SnSb2P2I2 (R3m)

SnSb2P2I2 was built from SnBi2P2I2 (R3m; itself made from MnBi2Te4 by substitution) by replacing Bi by Sb.

How was it computed?
We optimised the atoms and lattice with plane-wave PBE+D3(BJ) in VASP, keeping the symmetry.

Computing times, on virtual CPUs of a shared server
Method | k-points | One run
PBE+D3(BJ) (VASP) | 11×11×11 | 3.6 min on 2 CPUs
r2SCAN+D3(BJ) (VASP) | 11×11×11 | 3.7 min on 8 CPUs
One run is the wall time to compute the 7-atom cell from scratch, at fixed geometry with those k-points, plus any analysis of its bands, orbitals and charges, which differs between methods.

A machine-learned potential finds that this structure, once disturbed, distorts and gains at least 60 meV per atom. The density of states is a broadened average over interpolated bands, and can be 20% or more from the value at the Fermi level itself. The formation energy's elemental references include the I2 molecule and orthorhombic P.

Where are the atoms?
The crystal is trigonal (R3m). Its primitive cell in extended XYZ format, in Å:
7
Lattice="-1.9339 3.3496 0 1.9339 3.3496 0 1.9339 -1.1165 -14.514" pbc="T T T"
P 0 2.233 -8.988
P 1.934 3.35 -12.44
Sn 0 2.233 -13.777
I 1.934 3.35 -6.481
I 0 2.233 -1.808
Sb 0 4.466 -4.198
Sb 1.934 1.117 -10.364

What does the calculation predict?
Method | Formation energy (eV/atom) | Volume per atom (Å³) | Density of states at E_F (states/eV per atom)
PBE+D3(BJ) | −0.048 | 26.86 | 0.56

It has no band gap in PBE+D3(BJ), and the states at the Fermi level are mainly I p, Sb p and P p.